Computed properties of Sc4Rh2CoPd (R-3m)

The starting structure is a calculated one from the Alexandria database (agm004806530).

r2SCAN: meta-GGA DFT (our DFT code), gave the structure
HSE06: hybrid DFT (our DFT code), at the r2SCAN geometry
PBEsol: plane-wave DFT (our DFT code), relaxed for itself
PET-OMat-S: machine-learned potential, relaxed for itself

Computing times, on virtual CPUs of a shared Intel Xeon server
Method | k-points | One run
r2SCAN (our DFT code) | 9×9×9 | 1.8 min on 1 CPU
r2SCAN (VASP) | 9×9×9 | not given
PBEsol (our DFT code) | 9×9×9 | 1.7 min on 1 CPU
r2SCAN (our DFT code, second run) | 9×9×9 | 82 s on 1 CPU
HSE06 (our DFT code) | 9×9×9 | 74 s on 16 CPUs
HISS (our DFT code) | 9×9×9 | 71 s on 16 CPUs
PET-OMat-S | n/a | under 1 s on 1 CPU
One run is the wall time to compute the 8-atom cell from scratch, at fixed geometry with those k-points, plus any analysis of its bands, orbitals and charges, which differs between methods.

The properties listed below are for a state with no moment on Co. HSE06 tends to make a metal's bands too wide and its moments too large, so a GGA is often nearer to measurement. The density of states is a broadened average over interpolated bands, and can be 20% or more from the value at the Fermi level itself.

The crystal is trigonal, R-3m (No. 166, hexagonal axes), with a = 4.536 Å, c = 22.201 Å. Its sites are Sc 6c (0, 0, 0.1218), 6c (0, 0, 0.3722); Co 3a (0, 0, 0); Rh 6c (0, 0, 0.2502); Pd 3b (0, 0, 1/2).

At 0 K, PBEsol finds no imaginary vibration at the zone centre.

Property | r2SCAN | HSE06 | PBEsol | PET-OMat-S
Formation energy (eV/atom) | −0.821 | n/a | −0.798 | −0.796
Volume per atom (Å³) | 16.48 | n/a | 16.09 | 16.86
Bulk modulus (GPa) | n/a | n/a | 140 | 121
Density of states at E_F (states/eV per atom) | 0.59 | 0.50 | 0.60 | n/a
Shear modulus (GPa) | n/a | n/a | 31 | 42
Debye temperature from elasticity (K) | n/a | n/a | 278 | 326
Highest phonon at Γ (cm⁻¹) | n/a | n/a | 271 | 259

It has no band gap in r2SCAN. It has none in HSE06 or HISS either.